Relaxed structures: In3Ga4As7

One point defect at a time was put into In3Ga4As7: As vacancy (site 1 of 3); As vacancy (site 2 of 3); In interstitial. The perfect cell has 28 atoms. Its lattice was held, and the atoms relaxed.

In3Ga4As7 (R3), relaxed in r2SCAN:
{"group": "R3", "cell": {"a": 10.946, "c": 10.143}, "sites": [["As", "3a", 0, 0, 0.9704], ["As", "9b", 0.0574, 0.8242, 0.6396], ["As", "9b", 0.136, 0.4176, 0.9533], ["Ga", "3a", 0, 0, 0.7261], ["Ga", "9b", 0.1431, 0.4292, 0.7109], ["In", "9b", 0.0505, 0.81, 0.3806]]}

In3Ga4As7 (R3), relaxed in PBEsol:
{"group": "R3", "cell": {"a": 10.923, "c": 10.119}, "sites": [["As", "3a", 0, 0, 0.9705], ["As", "9b", 0.0572, 0.824, 0.6396], ["As", "9b", 0.1361, 0.4177, 0.9534], ["Ga", "3a", 0, 0, 0.7262], ["Ga", "9b", 0.1433, 0.4294, 0.7108], ["In", "9b", 0.0505, 0.81, 0.3806]]}

A neutral As vacancy (site 1 of 3) in In3Ga4As7 (R3), 28-atom cell, relaxed in r2SCAN:
27
Lattice="5.4732 -3.1599 6.7621 -5.4732 -3.1599 6.7621 0 -6.3199 -6.7621" pbc="T T T"
In 1.504 -7.727 -2.944
As 1.618 -7.973 -0.272
As -2.227 -6.859 -0.264
As 0.657 -4.167 -0.346
Ga -3.166 -9.059 0.002
Ga -0.777 -2.307 0.425
Ga 3.915 -7.648 0.546
Ga 0.051 -6.33 0.649
As -0.855 -2.315 2.896
As 4.047 -7.566 3.001
As 0.492 -10.362 3.14
As 0.031 -6.31 3.113
As -3.891 -5.032 3.174
As 3.118 -3.523 3.192
In 3.022 -9.868 3.807
In -4.175 -7.759 3.803
Ga 2.411 -5.83 3.85
Ga -1.562 -4.509 3.778
Ga -1.036 -8.449 3.902
As 2.425 -5.838 6.318
As -1.622 -4.518 6.277
As -0.808 -8.665 6.361
In 1.59 -8.131 7.31
In -2.416 -6.83 7.34
In 0.767 -4.008 7.27
Ga -0.02 -6.368 10.683
As -0.06 -6.339 13.203

A neutral As vacancy (site 1 of 3) in In3Ga4As7 (R3), 28-atom cell, relaxed in PBEsol:
27
Lattice="5.4615 -3.1532 6.7463 -5.4615 -3.1532 6.7463 0 -6.3064 -6.7463" pbc="T T T"
In 1.554 -7.674 -2.951
As 0.648 -4.153 -0.358
As 1.609 -7.945 -0.286
As -2.221 -6.837 -0.261
Ga -3.167 -9.035 0.042
Ga -0.772 -2.292 0.427
Ga 3.898 -7.635 0.546
Ga 0.047 -6.307 0.654
As -0.813 -2.3 2.896
As 4.024 -7.542 3
As 0.511 -10.358 3.126
As 0.012 -6.325 3.119
As -3.876 -5.027 3.16
As 3.11 -3.515 3.183
In 3.03 -9.855 3.802
In -4.207 -7.721 3.771
Ga 2.385 -5.817 3.847
Ga -1.546 -4.495 3.774
Ga -1.033 -8.491 3.886
As -0.812 -8.651 6.345
As 2.418 -5.819 6.311
As -1.625 -4.51 6.268
In 0.761 -3.994 7.242
In 1.584 -8.111 7.282
In -2.416 -6.818 7.317
Ga -0.012 -6.369 10.659
As -0.068 -6.32 13.174

A neutral As vacancy (site 2 of 3) in In3Ga4As7 (R3), 28-atom cell, relaxed in r2SCAN:
27
Lattice="5.4732 -3.1599 6.7621 -5.4732 -3.1599 6.7621 0 -6.3199 -6.7621" pbc="T T T"
In 1.567 -8.093 -2.802
In 0.795 -4.146 -2.779
As 1.525 -7.916 -0.189
As -2.196 -6.907 -0.215
As 0.558 -4.272 -0.142
Ga 3.896 -7.638 0.343
Ga -0.757 -2.295 0.422
Ga -3.22 -9.019 0.452
Ga -0.099 -6.462 1.2
As -3.011 -9.026 2.899
As 3.884 -7.662 2.852
As -0.803 -2.322 2.9
As 0.611 -10.394 3.075
As -4.004 -4.89 3.077
As 3.208 -3.642 3.05
Ga -0.677 -8.274 3.539
In 3.054 -9.948 3.917
Ga 2.825 -5.825 3.949
Ga -1.887 -4.193 3.944
As -0.805 -8.656 6.096
As 2.424 -5.889 6.316
As -1.669 -4.47 6.327
In 1.539 -8.227 7.187
In -2.412 -6.876 7.157
In 0.798 -4.02 7.212
Ga -0.029 -6.277 10.718
As -0.049 -6.338 13.188

A neutral As vacancy (site 2 of 3) in In3Ga4As7 (R3), 28-atom cell, relaxed in PBEsol:
27
Lattice="5.4615 -3.1532 6.7463 -5.4615 -3.1532 6.7463 0 -6.3064 -6.7463" pbc="T T T"
In 1.561 -8.072 -2.792
In 0.785 -4.147 -2.751
As 1.507 -7.881 -0.181
As -2.174 -6.885 -0.21
As 0.545 -4.301 -0.113
Ga 3.888 -7.615 0.318
Ga -3.216 -8.992 0.444
Ga -0.75 -2.296 0.414
Ga -0.11 -6.472 1.244
As 3.884 -7.647 2.827
As -3 -9 2.894
As -0.798 -2.315 2.89
As 3.199 -3.625 3.037
As 0.613 -10.357 3.073
As -4.007 -4.892 3.073
Ga -0.672 -8.236 3.502
In 3.058 -9.923 3.906
Ga 2.816 -5.815 3.937
Ga -1.879 -4.195 3.935
As -0.797 -8.624 6.048
As 2.419 -5.881 6.308
As -1.665 -4.46 6.325
In -2.412 -6.864 7.133
In 1.533 -8.215 7.171
In 0.803 -4.008 7.194
Ga -0.029 -6.261 10.692
As -0.05 -6.327 13.155

A neutral In interstitial in In3Ga4As7 (R3), 28-atom cell, relaxed in r2SCAN:
{"group": "R3", "cell": {"a": 10.946, "c": 20.286}, "sites": [["As", "3a", 0, 0, 0.5039], ["As", "3a", 0, 0, 0.9904], ["As", "9b", 0.0509, 0.7988, 0.6484], ["As", "9b", 0.055, 0.8052, 0.1478], ["As", "9b", 0.1472, 0.4201, 0.989], ["As", "9b", 0.1727, 0.436, 0.4876], ["Ga", "3a", 0, 0, 0.2387], ["Ga", "3a", 0, 0, 0.8691], ["Ga", "9b", 0.0442, 0.8048, 0.5287], ["Ga", "9b", 0.0454, 0.8117, 0.0275], ["In", "3a", 0, 0, 0.3777], ["In", "9b", 0.1296, 0.4046, 0.8564], ["In", "9b", 0.1457, 0.4308, 0.359]]}

A neutral In interstitial in In3Ga4As7 (R3), 28-atom cell, relaxed in PBEsol:
{"group": "R3", "cell": {"a": 10.923, "c": 20.239}, "sites": [["As", "3a", 0, 0, 0.5048], ["As", "3a", 0, 0, 0.9905], ["As", "9b", 0.0514, 0.7986, 0.6487], ["As", "9b", 0.0556, 0.8078, 0.1486], ["As", "9b", 0.1482, 0.4211, 0.9887], ["As", "9b", 0.1754, 0.4361, 0.4867], ["Ga", "3a", 0, 0, 0.2378], ["Ga", "3a", 0, 0, 0.8692], ["Ga", "9b", 0.0426, 0.8036, 0.5288], ["Ga", "9b", 0.0461, 0.8125, 0.028], ["In", "3a", 0, 0, 0.3782], ["In", "9b", 0.1279, 0.4011, 0.8564], ["In", "9b", 0.1456, 0.4305, 0.3583]]}
